Relaxed structures: Ga3AlAs4

The amount of Zn in Ga3AlAs4 was varied, by putting it in place of one Ga atom (site 2 of 3) in cells of 32 and 16 atoms. In each cell the atoms and the lattice relaxed.

Zn substituting for Ga (site 2 of 3) in Ga3AlAs4 (Pm), 8.33% Zn, relaxed in PBE (GPAW):
32
Lattice="-7.0209 -6.7017 0 -7.0253 6.7023 0 0.0022 -6.702 -8.0926" pbc="T T T"
Ga -5.843 -10.057 -8.065
As -5.83 -7.55 -8.084
Ga -1.177 -6.689 -8.067
As -8.201 -4.199 -8.064
As -9.371 -7.532 -6.069
Al -11.719 -6.695 -6.069
Al -4.652 -6.687 -6.069
As -11.678 -4.22 -6.069
As -4.694 -4.196 -6.069
Zn -9.375 -3.329 -6.069
Ga -2.354 -3.327 -6.069
As -9.377 -0.868 -6.069
As -5.83 -7.55 -4.055
As -8.201 -4.199 -4.075
Ga -12.869 -3.355 -4.074
Ga -8.203 0.014 -4.072
Ga -8.172 -6.684 -4.033
As -1.171 -4.187 -4.044
Ga -5.873 -3.353 -4.03
As -5.852 -0.848 -4.043
As -4.675 -4.215 -2.012
Ga -9.353 -3.353 -2.047
Ga -2.33 -3.354 -1.999
As -9.37 -0.85 -2.031
As -2.347 -0.85 -2.015
Al -11.706 -0.007 -2.023
Al -4.683 -0.007 -2.024
As -4.677 2.487 -2.034
As -8.194 -4.187 -0.002
As -12.876 -0.848 -0.003
Ga -8.175 0.018 -0.014
Ga -5.876 3.349 -0.017

Zn substituting for Ga (site 2 of 3) in Ga3AlAs4 (Pm), 16.7% Zn, relaxed in PBE (GPAW):
16
Lattice="0.0051 -6.6931 -4.0383 -0.0051 6.6931 -4.0383 7.0263 -0.0033 -4.0383" pbc="T T T"
As 4.669 -0.859 -10.096
As 5.847 -4.185 -8.11
As 1.176 -0.85 -8.086
Ga 5.859 0.018 -8.101
As 5.842 2.508 -8.043
As 2.345 -4.185 -6.057
Ga 4.712 -3.353 -6.057
As 4.682 -0.844 -6.057
Al 2.333 -0.015 -6.057
As 2.372 2.471 -6.057
Zn 4.664 3.376 -6.057
Ga 1.158 3.33 -4.07
Ga 1.163 -3.363 -4.007
As 1.176 -0.85 -4.029
Ga 5.859 0.018 -4.014
Al 2.358 0.011 -2.019
